Relaxed structures: ZrSi2

The amount of Sc in ZrSi2 was varied, by putting it in place of one Zr atom in cells of 30 and 12 atoms. In each cell the atoms and the lattice relaxed.

ZrSi2 (Cmcm), relaxed in r2SCAN+SOC:
{"group": "Cmcm", "cell": {"a": 3.688, "b": 14.861, "c": 3.667}, "sites": [["Si", "4c", 0, 0.2503, 0.75], ["Si", "4c", 0, 0.4484, 0.25], ["Zr", "4c", 0, 0.1059, 0.25]]}

Sc substituting for Zr in ZrSi2 (Cmcm), 10% Sc, relaxed in r2SCAN:
30
Lattice="3.6932 0 7.3147 -7.3861 0 3.6572 1.8466 -7.4423 3.6574" pbc="T T T"
Zr 0 -1.578 2.743
Zr -1.845 -5.868 4.575
Zr 1.846 -5.869 4.568
Si -3.693 -3.724 4.572
Si 0 -3.727 4.57
Si -5.536 -0.752 4.571
Si -1.85 -0.752 4.573
Si 1.841 -0.773 4.569
Si -3.687 -6.666 6.402
Si -0.004 -6.669 6.401
Si -5.541 -3.711 6.402
Si -1.846 -3.722 6.407
Si 1.847 -3.713 6.4
Zr -3.692 -1.576 6.405
Zr 0 -1.578 6.401
Sc -1.846 -5.88 8.229
Zr 1.847 -5.869 8.232
Si -3.685 -3.737 8.226
Si -0.008 -3.737 8.232
Si 3.693 -3.727 8.23
Si -1.846 -0.762 8.229
Si 1.852 -0.773 8.232
Si -3.689 -6.669 10.057
Si -0.005 -6.666 10.056
Si 3.693 -6.682 10.058
Si -1.847 -3.722 10.051
Si 1.848 -3.711 10.055
Zr -3.692 -1.578 10.057
Zr -0.001 -1.576 10.053
Zr -1.848 -5.868 11.883

Sc substituting for Zr in ZrSi2 (Cmcm), 10% Sc, relaxed in PBEsol:
30
Lattice="3.6784 0 7.2947 -7.3568 0 3.6473 1.8392 -7.2911 3.6473" pbc="T T T"
Zr 0 -1.529 2.736
Zr -1.838 -5.766 4.559
Zr 1.837 -5.767 4.557
Si -0.001 -3.651 4.558
Si -3.678 -3.649 4.559
Si -5.513 -0.771 4.558
Si -1.843 -0.771 4.56
Si 1.836 -0.79 4.556
Si -3.67 -6.491 6.388
Si -0.008 -6.495 6.387
Si -1.839 -3.651 6.391
Si -5.519 -3.636 6.386
Si 1.839 -3.637 6.383
Zr -3.677 -1.529 6.388
Zr -0.001 -1.53 6.384
Sc -1.839 -5.781 8.207
Zr 1.841 -5.767 8.208
Si -3.67 -3.665 8.204
Si -0.008 -3.665 8.209
Si 3.68 -3.651 8.208
Si -1.839 -0.775 8.207
Si 1.843 -0.79 8.21
Si -3.671 -6.495 10.026
Si -0.009 -6.491 10.025
Si 3.678 -6.512 10.03
Si -1.84 -3.651 10.022
Si 1.841 -3.636 10.027
Zr -3.677 -1.53 10.029
Zr -0.001 -1.529 10.025
Zr -1.84 -5.766 11.854

Sc substituting for Zr in ZrSi2 (Cmcm), 10% Sc, relaxed in r2SCAN+SOC:
30
Lattice="3.6932 0 7.3159 -7.3855 0 3.6576 1.8466 -7.4417 3.6579" pbc="T T T"
Zr 0 -1.577 2.743
Zr -1.844 -5.868 4.576
Zr 1.846 -5.869 4.569
Si -3.693 -3.724 4.572
Si 0 -3.726 4.571
Si -5.536 -0.753 4.571
Si -1.85 -0.753 4.573
Si 1.841 -0.773 4.57
Si -3.687 -6.665 6.403
Si -0.004 -6.669 6.402
Si -5.541 -3.711 6.403
Si -1.845 -3.722 6.408
Si 1.847 -3.712 6.401
Zr -3.692 -1.575 6.406
Zr 0 -1.577 6.402
Sc -1.846 -5.88 8.23
Zr 1.847 -5.869 8.234
Si -3.685 -3.736 8.227
Si -0.007 -3.736 8.233
Si 3.693 -3.726 8.232
Si -1.846 -0.762 8.23
Si 1.852 -0.773 8.233
Si -3.688 -6.669 10.058
Si -0.005 -6.665 10.057
Si 3.693 -6.681 10.059
Si -1.847 -3.722 10.052
Si 1.848 -3.711 10.057
Zr -3.692 -1.577 10.058
Zr 0 -1.575 10.054
Zr -1.848 -5.868 11.885

Sc substituting for Zr in ZrSi2 (Cmcm), 10% Sc, relaxed in HSE06:
30
Lattice="3.6879 0 7.2963 -7.375 0 3.6477 1.844 -7.3811 3.6482" pbc="T T T"
Zr 0 -1.56 2.736
Zr -1.841 -5.824 4.564
Zr 1.843 -5.825 4.557
Si -3.687 -3.693 4.56
Si 0 -3.696 4.559
Si -5.528 -0.764 4.559
Si -1.847 -0.764 4.561
Si 1.839 -0.784 4.558
Si -3.682 -6.593 6.386
Si -0.003 -6.597 6.385
Si -5.533 -3.68 6.386
Si -1.843 -3.691 6.391
Si 1.844 -3.681 6.384
Zr -3.686 -1.558 6.39
Zr 0 -1.561 6.385
Sc -1.843 -5.84 8.208
Zr 1.845 -5.825 8.212
Si -3.679 -3.707 8.205
Si -0.007 -3.707 8.212
Si 3.688 -3.696 8.21
Si -1.843 -0.772 8.208
Si 1.849 -0.784 8.211
Si -3.684 -6.597 10.031
Si -0.004 -6.593 10.031
Si 3.688 -6.61 10.032
Si -1.844 -3.691 10.025
Si 1.846 -3.68 10.03
Zr -3.687 -1.561 10.031
Zr 0 -1.558 10.026
Zr -1.845 -5.824 11.852

Sc substituting for Zr in ZrSi2 (Cmcm), 25% Sc, relaxed in r2SCAN:
12
Lattice="3.6966 -0.0003 -3.658 -3.6966 0.0003 -3.658 -1.849 7.4401 0" pbc="T T T"
Zr 0 1.573 -6.401
Si -1.849 0.767 -4.573
Si 1.848 0.767 -4.572
Si 0 3.724 -4.57
Zr -1.849 5.862 -4.58
Sc -0.001 1.556 -2.743
Si -1.843 3.709 -2.743
Si 1.843 3.709 -2.743
Si -3.686 6.693 -2.743
Si -0.012 6.693 -2.743
Si 0 3.724 -0.917
Zr -1.849 5.862 -0.907

Sc substituting for Zr in ZrSi2 (Cmcm), 25% Sc, relaxed in PBEsol:
12
Lattice="3.6835 -0.0003 -3.6517 -3.6835 0.0003 -3.6517 -1.8423 7.256 0" pbc="T T T"
Zr 0 1.512 -6.39
Si -1.842 0.801 -4.564
Si 1.842 0.801 -4.565
Si 0 3.623 -4.559
Zr -1.842 5.735 -4.572
Sc -0.001 1.491 -2.739
Si -1.835 3.615 -2.739
Si 1.835 3.615 -2.739
Si -3.674 6.491 -2.739
Si -0.011 6.494 -2.739
Si 0 3.623 -0.918
Zr -1.842 5.735 -0.906

Sc substituting for Zr in ZrSi2 (Cmcm), 25% Sc, relaxed in r2SCAN+SOC:
12
Lattice="3.6965 -0.0004 -3.6574 -3.6965 0.0004 -3.6574 -1.8491 7.4418 0" pbc="T T T"
Zr 0 1.574 -6.401
Si -1.849 0.767 -4.572
Si 1.848 0.766 -4.572
Si -0.001 3.725 -4.569
Zr -1.849 5.863 -4.579
Sc -0.001 1.557 -2.743
Si -1.843 3.709 -2.743
Si 1.843 3.709 -2.743
Si -3.686 6.695 -2.743
Si -0.012 6.695 -2.743
Si -0.001 3.725 -0.917
Zr -1.849 5.863 -0.907

Sc substituting for Zr in ZrSi2 (Cmcm), 25% Sc, relaxed in HSE06:
12
Lattice="3.6921 -0.0005 -3.6478 -3.6921 0.0005 -3.6478 -1.847 7.38 0" pbc="T T T"
Zr 0 1.558 -6.384
Si -1.847 0.778 -4.56
Si 1.846 0.777 -4.559
Si -0.001 3.695 -4.557
Zr -1.847 5.819 -4.567
Sc -0.001 1.536 -2.736
Si -1.84 3.678 -2.736
Si 1.84 3.678 -2.736
Si -3.682 6.623 -2.736
Si -0.012 6.623 -2.736
Si -0.001 3.695 -0.915
Zr -1.847 5.819 -0.904
